Relaxed structures: Sr2HfZrO6

In Sr2HfZrO6, every Sr atom was replaced by Ca, Zn, Cd or Pb. Each began in the structure of Sr2HfZrO6, and the atoms and the lattice relaxed within its symmetry.

Ca2HfZrO6 (Fm-3m), unstable to distortion according to a learned potential, relaxed in r2SCAN (our DFT code):
{"group": "Fm-3m", "cell": {"a": 8.194}, "sites": [["Ca", "8c", 0.25, 0.25, 0.25], ["Hf", "4a", 0, 0, 0], ["O", "24e", 0, 0, 0.2492], ["Zr", "4b", 0, 0, 0.5]]}

Ca2HfZrO6 (Fm-3m), unstable to distortion according to a learned potential, relaxed in PBE (our DFT code):
{"group": "Fm-3m", "cell": {"a": 8.25}, "sites": [["Ca", "8c", 0.25, 0.25, 0.25], ["Hf", "4a", 0, 0, 0], ["O", "24e", 0, 0, 0.2494], ["Zr", "4b", 0, 0, 0.5]]}

Zn2HfZrO6 (Fm-3m), unstable to distortion according to a learned potential, relaxed in PBEsol (Quantum ESPRESSO):
{"group": "Fm-3m", "cell": {"a": 8.111}, "sites": [["Hf", "4a", 0, 0, 0], ["O", "24e", 0, 0, 0.2492], ["Zn", "8c", 0.25, 0.25, 0.25], ["Zr", "4b", 0, 0, 0.5]]}

Zn2HfZrO6 (Fm-3m), unstable to distortion according to a learned potential, relaxed in PBE (our DFT code):
{"group": "Fm-3m", "cell": {"a": 8.205}, "sites": [["Hf", "4a", 0, 0, 0], ["O", "24e", 0, 0, 0.2494], ["Zn", "8c", 0.25, 0.25, 0.25], ["Zr", "4b", 0, 0, 0.5]]}

Cd2HfZrO6 (Fm-3m), unstable to distortion according to a learned potential, relaxed in PBEsol (Quantum ESPRESSO):
{"group": "Fm-3m", "cell": {"a": 8.15}, "sites": [["Cd", "8c", 0.25, 0.25, 0.25], ["Hf", "4a", 0, 0, 0], ["O", "24e", 0, 0, 0.2492], ["Zr", "4b", 0, 0, 0.5]]}

Cd2HfZrO6 (Fm-3m), unstable to distortion according to a learned potential, relaxed in PBE (our DFT code):
{"group": "Fm-3m", "cell": {"a": 8.244}, "sites": [["Cd", "8c", 0.25, 0.25, 0.25], ["Hf", "4a", 0, 0, 0], ["O", "24e", 0, 0, 0.2494], ["Zr", "4b", 0, 0, 0.5]]}

Pb2HfZrO6 (Fm-3m), unstable to distortion according to a learned potential, relaxed in r2SCAN (our DFT code):
{"group": "Fm-3m", "cell": {"a": 8.292}, "sites": [["Hf", "4a", 0, 0, 0], ["O", "24e", 0, 0, 0.2491], ["Pb", "8c", 0.25, 0.25, 0.25], ["Zr", "4b", 0, 0, 0.5]]}

Ca2HfZrO6 (Fm-3m), held on the lattice of Sr2HfZrO6, relaxed in r2SCAN (our DFT code):
{"group": "Fm-3m", "cell": {"a": 8.265}, "sites": [["Ca", "8c", 0.25, 0.25, 0.25], ["Hf", "4a", 0, 0, 0], ["O", "24e", 0, 0, 0.2491], ["Zr", "4b", 0, 0, 0.5]]}

Ca2HfZrO6 (Fm-3m), held on the lattice of Sr2HfZrO6, relaxed in PBE (our DFT code):
{"group": "Fm-3m", "cell": {"a": 8.323}, "sites": [["Ca", "8c", 0.25, 0.25, 0.25], ["Hf", "4a", 0, 0, 0], ["O", "24e", 0, 0, 0.2494], ["Zr", "4b", 0, 0, 0.5]]}
